Relaxed structures: CoAg

The amount of Ni in CoAg was varied, by putting it in place of one Co atom (3-fold site) in cells of 32 and 8 atoms. In each cell the atoms and the lattice relaxed.

CoAg (P-3m1), spin-polarized, relaxed in PBEsol:
{"group": "P-3m1", "cell": {"a": 2.679, "c": 17.691}, "sites": [["Ag", "2d", "1/3", "2/3", 0.0703], ["Ag", "2d", "1/3", "2/3", 0.322], ["Co", "2d", "1/3", "2/3", 0.5506], ["Co", "2d", "1/3", "2/3", 0.8041]]}

Ni substituting for Co (3-fold site) in CoAg (P-3m1), 6.25% Ni, spin-polarized, relaxed in PBEsol:
{"group": "P3m1", "cell": {"a": 5.347, "c": 17.722}, "sites": [["Ag", "1a", 0, 0, 0.6775], ["Ag", "1a", 0, 0, 0.9303], ["Ag", "1b", "1/3", "2/3", 0.0695], ["Ag", "1b", "1/3", "2/3", 0.324], ["Ag", "3d", 0.0002, 0.5001, 0.6782], ["Ag", "3d", 0.3334, 0.1667, 0.3213], ["Ag", "3d", 0.3335, 0.1667, 0.0708], ["Ag", "3d", 0.5001, 0.0001, 0.9294], ["Co", "1a", 0, 0, 0.1962], ["Co", "1b", "1/3", "2/3", 0.5498], ["Co", "1b", "1/3", "2/3", 0.8037], ["Co", "3d", 0.005, 0.5025, 0.1962], ["Co", "3d", 0.3312, 0.1656, 0.804], ["Co", "3d", 0.3371, 0.1686, 0.5509], ["Co", "3d", 0.5037, 0.0074, 0.4496], ["Ni", "1a", 0, 0, 0.4478]]}

Ni substituting for Co (3-fold site) in CoAg (P-3m1), 25% Ni, spin-polarized, relaxed in PBEsol:
8
Lattice="2.6825 0 0 -1.3412 2.3231 0 0 0 17.6532" pbc="T T T"
Ag 0 1.549 1.248
Co 1.341 0.774 3.467
Ag 0 1.549 5.687
Ni 1.341 0.774 7.911
Co 0 1.549 9.722
Ag 1.341 0.774 11.969
Co 0 1.549 14.194
Ag 1.341 0.774 16.415
